Relaxed structures: Cd6S5Te

One point defect at a time was put into Cd6S5Te: Cd vacancy (site 3 of 6); Li interstitial. The perfect cell has 36 atoms. Its lattice was held, and the atoms relaxed.

Cd6S5Te (P3m1), relaxed in PBEsol (Quantum ESPRESSO):
{"group": "P3m1", "cell": {"a": 4.197, "c": 20.665}, "sites": [["Cd", "1a", 0, 0, 0.5033], ["Cd", "1a", 0, 0, 0.9842], ["Cd", "1b", "1/3", "2/3", 0.1837], ["Cd", "1b", "1/3", "2/3", 0.8236], ["Cd", "1c", "2/3", "1/3", 0.3428], ["Cd", "1c", "2/3", "1/3", 0.6634], ["S", "1a", 0, 0, 0.6258], ["S", "1b", "1/3", "2/3", 0.3043], ["S", "1b", "1/3", "2/3", 0.9467], ["S", "1c", "2/3", "1/3", 0.465], ["S", "1c", "2/3", "1/3", 0.7862], ["Te", "1a", 0, 0, 0.121]]}

A neutral Cd vacancy (site 3 of 6) in Cd6S5Te (P3m1), 36-atom cell, spin-polarized, relaxed in PBEsol (Quantum ESPRESSO):
{"group": "P31m", "cell": {"a": 7.269, "c": 20.665}, "sites": [["Cd", "1a", 0, 0, 0.6536], ["Cd", "2b", "1/3", "2/3", 0.3377], ["Cd", "2b", "1/3", "2/3", 0.6537], ["Cd", "3c", 0, 0.3328, 0.4902], ["Cd", "3c", 0, 0.3335, 0.0208], ["Cd", "3c", 0, 0.667, 0.8151], ["Cd", "3c", 0, 0.6772, 0.1824], ["S", "1a", 0, 0, 0.2221], ["S", "1a", 0, 0, 0.5329], ["S", "2b", "1/3", "2/3", 0.2131], ["S", "2b", "1/3", "2/3", 0.5328], ["S", "3c", 0, 0.3322, 0.3701], ["S", "3c", 0, 0.6667, 0.6952], ["S", "3c", 0, 0.6671, 0.0556], ["Te", "3c", 0, 0.3337, 0.8806]]}

A neutral Li interstitial in Cd6S5Te (P3m1), 36-atom cell, relaxed in PBEsol (Quantum ESPRESSO):
{"group": "P31m", "cell": {"a": 7.269, "c": 20.665}, "sites": [["Cd", "1a", 0, 0, 0.1819], ["Cd", "1a", 0, 0, 0.8092], ["Cd", "2b", "1/3", "2/3", 0.1819], ["Cd", "2b", "1/3", "2/3", 0.8173], ["Cd", "3c", 0, 0.3331, 0.3395], ["Cd", "3c", 0, 0.3376, 0.6571], ["Cd", "3c", 0, 0.6568, 0.0216], ["Cd", "3c", 0, 0.6673, 0.4979], ["Li", "1a", 0, 0, 0.9415], ["S", "1a", 0, 0, 0.0548], ["S", "1a", 0, 0, 0.6914], ["S", "2b", "1/3", "2/3", 0.0578], ["S", "2b", "1/3", "2/3", 0.6975], ["S", "3c", 0, 0.3327, 0.2163], ["S", "3c", 0, 0.3342, 0.5355], ["S", "3c", 0, 0.6666, 0.3755], ["Te", "3c", 0, 0.6681, 0.8811]]}
